Computed properties of Ni2Cu3Al (Pm)

The starting structure is that of Cu (P6_3/mmc), with 1/3 of the Cu replaced by Ni and 1/6 of the Cu replaced by Al in one ordered arrangement.

The geometry is from PBE (VASP, 500 eV cutoff) under symmetry constraints. Single-point runs followed with rSCAN (VASP). Values from the machine-learned potential PET-OMat-S follow a separate relaxation.

Computing times, on virtual CPUs of a shared server
Method | k-points | One run
PBE (VASP) | 7×12×3 | 3.3 min on 12 CPUs
rSCAN (VASP) | 7×12×3 | 13 min on 16 CPUs
PET-OMat-S | n/a | under 1 s on 1 CPU
One run is the wall time to compute the 12-atom cell from scratch, at fixed geometry with those k-points, plus any analysis of its bands, orbitals and charges, which differs between methods.

The density of states is a broadened average over interpolated bands, and can be 20% or more from the value at the Fermi level itself. The spins were started parallel, and another order may lie lower.

The crystal is monoclinic (Pm). Its primitive cell in fractional coordinates:
a, b, c = 4.364, 2.626, 12.602 Å; α, β, γ = 90°, 90.34°, 90°
Al 0.8568 0.5 0.9017
Al 0.6663 0 0.093
Ni 0.6611 0 0.4208
Ni 0.1842 0.5 0.7443
Ni 0.3165 0 0.5814
Ni 0.1662 0.5 0.4213
Cu 0.6754 0 0.7416
Cu 0.8221 0.5 0.5806
Cu 0.8176 0.5 0.2593
Cu 0.356 0 0.9151
Cu 0.3143 0 0.2571
Cu 0.1637 0.5 0.0837

At 0 K, PET-OMat-S finds no imaginary vibration at the zone centre.

Property | Method and value
Formation energy (eV/atom) | PBE gives −0.058, PET-OMat-S gives −0.059
Spin moment per atom (μB) | PBE gives 0.09, rSCAN gives 0.14
Volume per atom (Å³) | PBE gives 12.04, PET-OMat-S gives 11.86
Bulk modulus (GPa) | PET-OMat-S gives 152
Density of states within 0.4 eV of E_F (states/eV per atom) | PBE gives 0.75, rSCAN gives 0.66

It has no band gap in PBE, and the states at the Fermi level are mainly Ni d. The force field EAM disagrees on the bulk modulus, giving 81 GPa.